Relaxed structures: SnZrSe4

Biaxial strain was applied to SnZrSe4 in the (001) plane. Positive strain is tensile. The atoms and the rest of the lattice relaxed, so that the only stress is the imposed one.

SnZrSe4 (I-4), +1% biaxial strain in the (001) plane, relaxed in r2SCAN (VASP):
{"group": "I-4", "cell": {"a": 6.082, "c": 10.778}, "sites": [["Se", "8g", 0.2436, 0.2529, 0.1287], ["Sn", "2a", 0, 0, 0], ["Zr", "2d", 0, 0.5, 0.75]]}

SnZrSe4 (I-4), +1% biaxial strain in the (001) plane, relaxed in PBE (GPAW):
{"group": "I-4", "cell": {"a": 6.255, "c": 10.697}, "sites": [["Se", "8g", 0.2445, 0.2446, 0.1302], ["Sn", "2a", 0, 0, 0], ["Zr", "2d", 0, 0.5, 0.75]]}

SnZrSe4 (I-4), +2% biaxial strain in the (001) plane, relaxed in r2SCAN (VASP):
{"group": "I-4", "cell": {"a": 6.142, "c": 10.661}, "sites": [["Se", "8g", 0.2435, 0.2501, 0.1289], ["Sn", "2a", 0, 0, 0], ["Zr", "2d", 0, 0.5, 0.75]]}

SnZrSe4 (I-4), +2% biaxial strain in the (001) plane, relaxed in PBE (GPAW):
{"group": "I-4", "cell": {"a": 6.317, "c": 10.597}, "sites": [["Se", "8g", 0.2415, 0.7555, 0.8698], ["Sn", "2a", 0, 0, 0], ["Zr", "2d", 0, 0.5, 0.75]]}

SnZrSe4 (I-4), +3% biaxial strain in the (001) plane, relaxed in r2SCAN (VASP):
{"group": "I-4", "cell": {"a": 6.202, "c": 10.542}, "sites": [["Se", "8g", 0.2433, 0.2473, 0.1291], ["Sn", "2a", 0, 0, 0], ["Zr", "2d", 0, 0.5, 0.75]]}

SnZrSe4 (I-4), +3% biaxial strain in the (001) plane, relaxed in PBE (GPAW):
{"group": "I-4", "cell": {"a": 6.379, "c": 10.498}, "sites": [["Se", "8g", 0.2384, 0.7555, 0.8697], ["Sn", "2a", 0, 0, 0], ["Zr", "2d", 0, 0.5, 0.75]]}

SnZrSe4 (I-4), +3% biaxial strain in the (001) plane, other dimensions held, relaxed in r2SCAN (VASP):
{"group": "I-4", "cell": {"a": 6.202, "c": 10.896}, "sites": [["Se", "8g", 0.242, 0.7561, 0.8714], ["Sn", "2a", 0, 0, 0], ["Zr", "2d", 0, 0.5, 0.75]]}

SnZrSe4 (I-4), +3% biaxial strain in the (001) plane, other dimensions held, relaxed in PBE (GPAW):
{"group": "I-4", "cell": {"a": 6.379, "c": 10.799}, "sites": [["Se", "8g", 0.2339, 0.7551, 0.8701], ["Sn", "2a", 0, 0, 0], ["Zr", "2d", 0, 0.5, 0.75]]}
